Relaxed structures: GdCo2B2

Films of GdCo2B2 were cut with (100) or (101) faces. Each has the bulk's composition, and bare surfaces. The in-plane lattice was held at the bulk's, and all atoms relaxed.

GdCo2B2 (I4/mmm), spin-polarized, relaxed in PBEsol:
{"group": "I4/mmm", "cell": {"a": 3.518, "c": 9.416}, "sites": [["B", "4e", 0, 0, 0.3469], ["Co", "4d", 0, 0.5, 0.25], ["Gd", "2a", 0, 0, 0]]}

GdCo2B2 (I4/mmm), spin-polarized, relaxed in r2SCAN:
{"group": "I4/mmm", "cell": {"a": 3.539, "c": 9.576}, "sites": [["B", "4e", 0, 0, 0.3422], ["Co", "4d", 0, 0.5, 0.25], ["Gd", "2a", 0, 0, 0]]}

The (100) surface of GdCo2B2 (I4/mmm), 8.8 Å film, spin-polarized, relaxed in PBEsol:
25
Lattice="9.4157 0 0 0 3.5176 0 0 0 20.0353" pbc="T T F"
Gd 4.708 1.759 6.505
Co 2.427 0 6.597
Co 6.988 0 6.597
B 1.632 1.759 6.606
B 7.784 1.759 6.606
Gd 0 0 8.166
B 3.435 0 8.301
B 5.981 0 8.301
Co 2.444 1.759 8.309
Co 6.972 1.759 8.309
Co 2.359 0 10.018
Co 7.057 0 10.018
B 1.437 1.759 10.018
Gd 4.708 1.759 10.018
B 7.979 1.759 10.018
B 3.435 0 11.734
B 5.981 0 11.734
Co 2.444 1.759 11.726
Co 6.972 1.759 11.726
Gd 0 0 11.869
Co 2.427 0 13.438
Co 6.988 0 13.438
B 1.632 1.759 13.429
B 7.784 1.759 13.429
Gd 4.708 1.759 13.531

The (100) surface of GdCo2B2 (I4/mmm), 8.8 Å film, spin-polarized, relaxed in r2SCAN (doubtful):
25
Lattice="9.5764 0 0 0 3.5394 0 0 0 20.0353" pbc="T T F"
Gd 4.788 1.77 6.494
Co 2.461 0 6.566
Co 7.115 0 6.566
B 1.685 1.77 6.575
B 7.891 1.77 6.575
Gd 0 0 8.141
B 3.403 0 8.29
B 6.173 0 8.29
Co 2.47 1.77 8.288
Co 7.107 1.77 8.288
Co 2.386 0 10.018
Co 7.19 0 10.018
B 1.503 1.77 10.018
Gd 4.788 1.77 10.018
B 8.074 1.77 10.018
B 3.403 0 11.745
B 6.173 0 11.745
Co 2.47 1.77 11.747
Co 7.107 1.77 11.747
Gd 0 0 11.894
Co 2.461 0 13.47
Co 7.115 0 13.47
B 1.685 1.77 13.46
Gd 4.788 1.77 13.542
B 7.891 1.77 13.46

The (101) surface of GdCo2B2 (I4/mmm), 9.9 Å film, spin-polarized, relaxed in PBEsol:
15
Lattice="3.5176 0 0 -1.7588 5.0257 0 0 0 21.8764" pbc="T T F"
B 1.759 0.845 6.64
Co 0 1.506 6.899
Gd 1.759 3.756 7.586
Co 1.759 0.993 8.527
B 0 1.879 8.831
B 0 4.486 9.784
Co 0 0.351 10.116
Gd 1.759 2.564 10.938
Co 0 4.776 11.761
B 0 0.641 12.092
B 0 3.248 13.046
Co 1.759 4.135 13.35
Gd 1.759 1.372 14.29
Co 0 3.621 14.977
B 1.759 4.282 15.236

The (101) surface of GdCo2B2 (I4/mmm), 9.9 Å film, spin-polarized, relaxed in r2SCAN (doubtful):
15
Lattice="3.5394 0 0 -1.7697 5.1047 0 0 0 21.8764" pbc="T T F"
B 1.77 0.827 6.612
Co 0 1.501 6.856
Gd 1.77 3.789 7.552
Co 1.77 0.99 8.495
B 0 1.839 8.789
B 0 4.606 9.795
Co 0 0.351 10.107
Gd 1.77 2.604 10.938
Co 0 4.857 11.769
B 0 0.602 12.081
B 0 3.369 13.087
Co 1.77 4.217 13.382
Gd 1.77 1.419 14.325
Co 0 3.707 15.02
B 1.77 4.381 15.264
